Relaxed structures: CaY2Se4

In CaY2Se4, one Se atom in 32 (4-fold site) was replaced by P, Cl or Bi. All runs used one cell of 56 atoms, in which the atoms and the lattice relaxed.

CaY2Se4 (Imma), relaxed in r2SCAN:
{"group": "Imma", "cell": {"a": 8.293, "b": 8.328, "c": 11.495}, "sites": [["Ca", "4a", 0, 0, 0], ["Se", "8h", 0, 0.0134, 0.7463], ["Se", "8i", 0.2429, 0.25, 0.4997], ["Y", "4b", 0, 0, 0.5], ["Y", "4d", 0.25, 0.25, 0.75]]}

CaY2Se4 (Imma), relaxed in PBEsol:
{"group": "Imma", "cell": {"a": 8.179, "b": 8.223, "c": 11.356}, "sites": [["Ca", "4a", 0, 0, 0], ["Se", "8h", 0, 0.0109, 0.7465], ["Se", "8i", 0.2433, 0.25, 0.4982], ["Y", "4b", 0, 0, 0.5], ["Y", "4d", 0.25, 0.25, 0.75]]}

P substituting for Se (4-fold site) in CaY2Se4 (Imma), 1 in 32, spin-polarized, relaxed in r2SCAN:
56
Lattice="8.3163 -8.307 0 8.3163 8.307 0 -8.3163 0 11.4944" pbc="T T T"
Ca 8.316 -8.272 0.026
Se 2.134 -2.066 0.008
Se 6.182 -2.086 0.001
Se 10.45 -2.086 0.001
Se 14.498 -2.066 0.008
Se 4.137 -4.266 2.831
Se 4.206 0.077 2.83
Se 12.426 0.077 2.83
Se 4.179 4.041 2.831
Y 6.164 -6.274 2.876
Se 8.316 -4.395 2.912
Se 8.316 0.103 2.917
P 0 0.261 2.936
Y 2.152 2.033 2.876
Y 6.251 2.077 2.872
Y 10.381 2.077 2.872
Se 8.316 4.057 2.913
Y 0 -4.146 5.748
Ca 4.152 -4.148 5.749
Se -2.014 -2.068 5.735
Se 2.014 -2.068 5.735
Se 6.306 -2.083 5.743
Se 10.327 -2.083 5.743
Y 0 0.029 5.729
Se 6.302 2.079 5.749
Se 10.331 2.079 5.749
Ca 4.164 4.159 5.749
Ca 4.165 -0.002 5.751
Y 8.316 0.001 5.754
Ca 12.467 -0.002 5.751
Se -2.044 2.086 5.763
Se 2.044 2.086 5.763
Y 0 4.135 5.76
Se 0 -4.044 8.575
Y -2.073 -2.071 8.616
Y 2.073 -2.071 8.616
Y 6.24 -2.071 8.624
Se 0 -0.107 8.585
Se 8.316 -0.104 8.584
Se 0 4.264 8.582
Y 2.076 6.236 8.624
Se 4.16 -4.034 8.661
Se -4.157 -0.11 8.66
Se 4.157 -0.11 8.66
Se 4.156 4.273 8.661
Ca 0 -4.177 11.488
Y -4.147 -0.002 11.486
Ca 0 -0.005 11.493
Y 4.147 -0.002 11.486
Se -6.148 2.081 11.484
Se -2.131 2.078 11.489
Se 2.131 2.078 11.489
Se 6.148 2.081 11.484
Y -4.15 4.155 11.489
Ca 0 4.159 11.492
Y 4.15 4.155 11.489

P substituting for Se (4-fold site) in CaY2Se4 (Imma), 1 in 32, spin-polarized, relaxed in PBEsol:
56
Lattice="8.2045 -8.1977 -0.0012 8.2045 8.1977 0.0012 -8.2045 0.0017 11.3547" pbc="T T T"
Se 6.105 -2.059 0.016
Se 10.304 -2.059 0.016
Se 2.104 -2.04 0.026
Se 14.305 -2.04 0.026
Ca 0 0.029 0.039
Ca 8.205 4.106 0.002
Y 6.086 -6.19 2.843
Se 4.081 -4.189 2.799
Se 4.15 0.054 2.797
Se 12.259 0.054 2.797
Y 2.118 2.007 2.844
Y 6.167 2.048 2.837
Y 10.242 2.048 2.837
Se 4.124 4.009 2.801
Se 8.205 -4.312 2.874
Se 8.205 0.078 2.879
P 0 0.258 2.897
Se 8.205 4.025 2.875
Se -1.991 -2.042 5.645
Se 1.991 -2.042 5.645
Y 0 0.026 5.643
Y 0 -4.091 5.676
Ca 4.096 -4.094 5.678
Se 6.218 -2.057 5.657
Se 10.191 -2.057 5.657
Ca 4.11 -0.002 5.68
Y 8.205 0 5.686
Ca 12.299 -0.002 5.68
Se -2.021 2.059 5.712
Se 2.021 2.059 5.712
Se 6.213 2.051 5.695
Se 10.196 2.051 5.695
Y 0 4.079 5.699
Ca 4.109 4.104 5.68
Se 0 -4.009 8.471
Y -2.045 -2.04 8.508
Y 2.045 -2.04 8.508
Y 6.156 -2.041 8.521
Se 0 -0.081 8.476
Se 8.205 -0.08 8.486
Se 0 4.188 8.485
Y 2.049 6.156 8.522
Se 4.103 -3.999 8.552
Se -4.102 -0.085 8.552
Se 4.102 -0.085 8.552
Se 4.101 4.199 8.554
Ca 0 -4.122 11.343
Y -4.09 0 11.347
Ca 0 -0.002 11.349
Y 4.09 0 11.347
Se -6.069 2.055 11.329
Se -2.098 2.053 11.333
Se 2.098 2.053 11.333
Se 6.069 2.055 11.329
Y -4.095 4.101 11.35
Y 4.095 4.101 11.35

Cl substituting for Se (4-fold site) in CaY2Se4 (Imma), 1 in 32, relaxed in r2SCAN:
56
Lattice="8.2702 -8.2981 0.0045 8.2702 8.2981 -0.0045 -8.2702 -0.0061 11.5198" pbc="T T T"
Se 2.106 -2.073 0.005
Se 14.435 -2.073 0.005
Ca 8.27 -0.014 0.023
Se 2.108 2.061 0.021
Se 6.148 2.063 0.003
Se 10.392 2.063 0.003
Se 14.432 2.061 0.021
Se 4.116 -4.23 2.838
Se 4.102 0.105 2.84
Se 12.439 0.105 2.84
Se 4.155 4.068 2.834
Y 6.122 -6.151 2.877
Se 8.27 -4.295 2.916
Se 8.27 0.086 2.927
Cl 0 0.216 2.926
Y 2.148 2.147 2.873
Y 6.215 2.062 2.879
Y 10.326 2.062 2.879
Se 8.27 4.045 2.916
Se -2.002 2.054 5.728
Se 2.002 2.054 5.728
Ca 4.125 -4.149 5.77
Y 8.27 -4.149 5.764
Se -1.998 -2.057 5.753
Se 1.998 -2.057 5.753
Se 6.254 -2.084 5.758
Se 10.286 -2.084 5.758
Ca 4.141 -0.004 5.767
Y 8.27 -0.006 5.76
Se 6.255 2.071 5.754
Se 10.285 2.071 5.754
Ca 4.145 4.149 5.766
Y 8.27 4.141 5.758
Ca 4.129 8.294 5.762
Y 0 -0.005 5.886
Se 0 -4.053 8.596
Y -2.079 -2.095 8.648
Y 2.079 -2.095 8.648
Y 6.205 -2.086 8.634
Se 0 -0.103 8.621
Se 8.27 -0.108 8.594
Se 0 4.235 8.586
Y 2.065 6.212 8.63
Se 4.137 -4.066 8.681
Se -4.136 -0.114 8.684
Se 4.136 -0.114 8.684
Se 4.133 4.232 8.676
Ca 0 -4.157 11.511
Se -2.126 -2.091 11.52
Se 2.126 -2.091 11.52
Y -4.134 -0.014 11.514
Y 4.134 -0.014 11.514
Ca 8.27 -0.011 11.456
Y -4.121 4.141 11.499
Ca 0 4.125 11.506
Y 4.121 4.141 11.499

Cl substituting for Se (4-fold site) in CaY2Se4 (Imma), 1 in 32, relaxed in PBEsol:
56
Lattice="8.1565 -8.1932 0.0039 8.1565 8.1932 -0.0039 -8.1565 -0.0053 11.3733" pbc="T T T"
Se 2.075 -2.051 0.022
Se 6.063 -2.059 0.015
Se 10.25 -2.059 0.015
Se 14.238 -2.051 0.022
Ca 8.156 -0.015 0.019
Se 2.076 2.034 0.004
Se 14.237 2.034 0.004
Y 6.039 -6.071 2.841
Se 4.056 -4.155 2.803
Se 4.045 0.084 2.807
Se 12.268 0.084 2.807
Y 6.13 2.034 2.843
Y 10.183 2.034 2.843
Y 2.117 2.122 2.837
Se 4.101 4.039 2.799
Se 8.156 -4.213 2.876
Se 8.156 0.063 2.888
Cl 0 0.211 2.894
Se 8.156 4.013 2.875
Ca 4.069 -4.095 5.694
Y 8.156 -4.096 5.69
Se 6.165 -2.056 5.669
Se 10.148 -2.056 5.669
Se -1.975 -2.032 5.661
Se 1.975 -2.032 5.661
Ca -4.084 -0.002 5.694
Ca 4.084 -0.002 5.694
Y 8.156 -0.004 5.691
Se -1.979 2.03 5.674
Se 1.979 2.03 5.674
Se 6.166 2.046 5.699
Se 10.147 2.046 5.699
Ca 4.087 4.098 5.69
Y 8.156 4.089 5.684
Y 0 -0.007 5.795
Se 0 -4.023 8.488
Y -2.05 -2.067 8.537
Y 2.05 -2.067 8.537
Y 6.12 -2.059 8.525
Se 0 -0.081 8.508
Se 8.156 -0.085 8.494
Se 0 4.161 8.48
Y 2.036 6.134 8.521
Se 4.08 -4.035 8.566
Se -4.08 -0.091 8.571
Se 4.08 -0.091 8.571
Se 4.076 4.158 8.562
Ca 8.156 -0.017 11.329
Ca 0 -4.105 11.364
Y -4.078 -0.014 11.368
Y 4.078 -0.014 11.368
Se -2.089 2.029 11.358
Se 2.089 2.029 11.358
Y -4.065 4.087 11.352
Ca 0 4.071 11.36
Y 4.065 4.087 11.352

Bi substituting for Se (4-fold site) in CaY2Se4 (Imma), 1 in 32, spin-polarized, relaxed in r2SCAN:
56
Lattice="8.2752 -8.3343 0.0082 8.2752 8.3343 -0.0082 -8.2752 -0.0113 11.5829" pbc="T T T"
Y 4.119 -4.144 0.007
Ca 8.275 -4.136 0.017
Y 12.431 -4.144 0.007
Se 6.132 -2.069 0.02
Se 10.418 -2.069 0.02
Ca 8.275 0.002 0.036
Se 6.153 2.093 0.018
Se 10.397 2.093 0.018
Ca 8.275 4.201 0.013
Se 4.082 0.109 2.842
Se 12.468 0.109 2.842
Y 6.218 -6.207 2.893
Se 4.131 -4.273 2.859
Bi 0 -0.405 2.886
Se 8.275 0.092 2.932
Y 2.058 2.127 2.885
Y 6.195 2.069 2.896
Y 10.356 2.069 2.896
Se 4.144 4.061 2.851
Se 8.275 -4.255 2.954
Se 8.275 4.011 2.955
Y 8.275 -0.02 5.748
Y 0 -4.171 5.812
Ca 4.126 -4.171 5.807
Y 8.275 -4.164 5.804
Se 6.252 -2.093 5.782
Se 10.298 -2.093 5.782
Ca -4.123 -0.005 5.79
Ca 4.123 -0.005 5.79
Se -2.014 2.1 5.78
Se 2.014 2.1 5.78
Se 6.263 2.069 5.774
Se 10.288 2.069 5.774
Ca 4.149 4.163 5.799
Se -2.013 -2.09 5.858
Se 2.013 -2.09 5.858
Y 0 0.037 5.948
Se 8.275 -0.122 8.554
Se 0 4.274 8.636
Se 0 -4.072 8.661
Se 4.141 -4.075 8.744
Y -2.076 -2.104 8.721
Y 2.076 -2.104 8.721
Y 6.196 -2.097 8.665
Se -4.135 -0.114 8.73
Se 0 -0.13 8.737
Se 4.135 -0.114 8.73
Se 4.134 4.26 8.735
Y 2.079 6.237 8.657
Ca 8.275 0.087 11.377
Se -6.153 -2.067 11.533
Se 6.153 -2.067 11.533
Y -4.149 0.011 11.568
Y 4.149 0.011 11.568
Se -6.134 2.121 11.577
Se 6.134 2.121 11.577

Bi substituting for Se (4-fold site) in CaY2Se4 (Imma), 1 in 32, spin-polarized, relaxed in PBEsol:
56
Lattice="8.1579 -8.2259 0.0084 8.1579 8.2259 -0.0084 -8.1579 -0.0116 11.4406" pbc="T T T"
Y 4.058 -4.082 0.01
Ca 8.158 -4.076 0.021
Y 12.258 -4.082 0.01
Se 6.048 -2.036 0.036
Se 10.268 -2.036 0.036
Ca 8.158 0.006 0.033
Se 6.071 2.072 0.003
Se 10.244 2.072 0.003
Ca 8.158 4.153 0.017
Se 4.076 -4.204 2.831
Bi 0 -0.453 2.844
Se 4.017 0.078 2.806
Se 12.298 0.078 2.806
Y 2.028 2.092 2.849
Se 4.082 4.022 2.822
Y 6.13 -6.134 2.857
Se 8.158 -4.185 2.918
Se 8.158 0.066 2.89
Y 6.106 2.039 2.861
Y 10.21 2.039 2.861
Se 8.158 3.982 2.919
Y 0 -4.122 5.744
Ca 4.067 -4.119 5.739
Se 6.158 -2.068 5.695
Se 10.157 -2.068 5.695
Ca -4.063 -0.007 5.716
Ca 4.063 -0.007 5.716
Y 8.158 -0.024 5.673
Se 6.17 2.039 5.719
Se 10.145 2.039 5.719
Se -1.988 2.071 5.722
Se 1.988 2.071 5.722
Y 0 4.113 5.727
Ca 4.091 4.107 5.731
Se -1.986 -2.063 5.765
Se 1.986 -2.063 5.765
Y 0 0.033 5.873
Se 8.158 -0.099 8.446
Se 0 4.198 8.538
Se 0 -4.041 8.558
Se 4.084 -4.044 8.637
Y -2.046 -2.077 8.613
Y 2.046 -2.077 8.613
Y 6.109 -2.069 8.56
Se -4.075 -0.089 8.617
Se 0 -0.108 8.63
Se 4.075 -0.089 8.617
Se 4.074 4.182 8.629
Y 2.049 6.157 8.552
Ca 8.158 0.093 11.234
Se -6.072 -2.028 11.413
Se 6.072 -2.028 11.413
Y -4.09 0.017 11.42
Y 4.09 0.017 11.42
Se -6.051 2.101 11.42
Se 6.051 2.101 11.42
